Crystal record: SrNiGe (P4/nmm)

SrNiGe was built from CaNiGe (P4/nmm) by replacing Ca by Sr.

The geometry is from r2SCAN (our DFT code, 500 eV cutoff) under symmetry constraints. Values from PBEsol (our DFT code) follow a separate relaxation.

Computing times, on virtual CPUs of a shared AMD EPYC server
Method | k-points | One run
r2SCAN (our DFT code) | 9×9×6 | 61 s on 1 CPU
PBEsol (our DFT code) | 9×9×6 | 33 s on 1 CPU
rSCAN (VASP) | 9×9×6 | not given
HSE06 (our DFT code) | 7×7×5 | 67 s on 4 CPUs
PBEsol+DMFT (w2dynamics) | 8×8×6 | not given
One run is the wall time to compute the 6-atom cell from scratch, at fixed geometry with those k-points, plus any analysis of its bands, orbitals and charges, which differs between methods. DMFT's k-points and times are for primitive cells, which can have fewer atoms, and one run covers its bands and all the iterations of its loop.

The properties listed below are for a state with no moment on Ni. The plasma energy is the unscreened one, from the bands' slopes on the Fermi surface, which was sampled on a fine grid of its own, and not on the k-mesh. It is not the plasmon's energy, which is shifted by transitions between bands. Among metals that have been measured, Drude fits to optical data mostly come within 10% of such values for simple and noble metals. They are up to about 40% lower for transition metals and their compounds, and lower still for strongly correlated ones. The mean over directions is a root mean square, and can be far from the value in any one direction: here the values in the basal plane and along c differ by a factor of up to 1.8. The resistivity is only the part that phonons cause in a perfect, ordered crystal, by the Boltzmann equation with harmonic phonons and no thermal expansion. In tests, half of 74 compounds measured 1.1 to 2 times r2SCAN's value, or 1.2 to 2.1 times PBEsol's, in part from their defects. A quarter measured more, carbides often several times as much, and a few about a third less than was computed. With a mean free path under about 3 nm a real metal's resistivity begins to saturate. That is left out, and may be why PBEsol puts titanium's and vanadium's about 25% high. Vanadium's is 60% high in r2SCAN, which makes its coupling too strong. The mean over directions is the inverse of the mean conductivity, and is near a polycrystal's value.

The crystal is tetragonal, P4/nmm (No. 129, origin choice 1), with a = 4.250 Å, c = 7.274 Å. Its sites are Sr 2c (1/2, 0, 0.314); Ni 2a (0, 0, 0); Ge 2c (0, 1/2, 0.159).

At 0 K, r2SCAN finds no imaginary vibration in a supercell of 108 atoms.

Property | r2SCAN | PBEsol
Formation energy (eV/atom) | −0.478 | −0.501
Volume per atom (Å³) | 21.90 | 21.32
Resistivity from phonons at 300 K (mean over directions), in μΩ cm | 58.1 | 49.1
Drude plasma energy (mean over directions), in eV | 3.91 | 3.94

It has no band gap in r2SCAN. It has none in HSE06 either. Dynamical mean-field theory (PBEsol+DMFT in w2dynamics; U = 8.5 eV and J = 0.93 eV on Ni d) describes the paramagnet at 600 K. Such results depend on U and J. The paramagnet is a Fermi liquid. It has a mass enhancement of 1.2 and no large unscreened d moment.

A sample of this composition has been made, with a cell that fits Pnma (Hlukhyy et al., 2012).